Ta3NbTi2C6 (C2)

The starting structure is that of TaC (Fm-3m), with 1/3 of the Ta replaced by Ti and 1/6 of the Ta replaced by Nb in one ordered arrangement.

Method
We optimised the atoms and lattice with plane-wave PBE in Quantum ESPRESSO, keeping the symmetry. For comparison we relaxed it with the machine-learned potential MACE-MPA-0.

Computing times, on virtual CPUs of a shared server
Method | k-points | One run
PBE (Quantum ESPRESSO) | 7×7×6 | 3.1 min on 8 CPUs
r2SCAN (VASP) | 7×7×6 | not given
MACE-MPA-0 | n/a | under 1 s on 1 CPU
One run is the wall time to compute the 12-atom cell from scratch, at fixed geometry with those k-points, plus any analysis of its bands, orbitals and charges, which differs between methods.

The density of states is a broadened average over interpolated bands, and can be 20% or more from the value at the Fermi level itself. The formation energy's elemental references include diamond-cubic C.

Structure
The crystal is monoclinic (C2). Its primitive cell in POSCAR format:
Ta3NbTi2C6
1.0
2.7148 -4.7007 -0.0005
2.7148 4.7007 -0.0005
-1.8109 0 5.1195
C Ti Nb Ta
6 2 1 3
Direct
0.7473 0.7432 0.2496
0.4171 0.0876 0.2489
0.0846 0.418 0.2489
0.2568 0.2527 0.7504
0.9124 0.5829 0.7511
0.582 0.9154 0.7511
0.665 0.335 0
0.502 0.498 0.5
0.8316 0.1684 0.5
0.9999 0.0001 0
0.335 0.665 0
0.1664 0.8336 0.5

Stability
At 0 K, MACE-MPA-0 finds no imaginary vibration at the zone centre.

Properties
Property | Method and value
Formation energy (eV/atom) | PBE gives −0.781, MACE-MPA-0 gives −0.760
Volume per atom (Å³) | PBE gives 10.89, MACE-MPA-0 gives 10.88
Bulk modulus (GPa) | MACE-MPA-0 gives 328
Density of states within 0.4 eV of E_F (states/eV per atom) | PBE gives 0.32

It has no band gap in PBE, and the states at the Fermi level are mainly Ta d, C p and Ti d.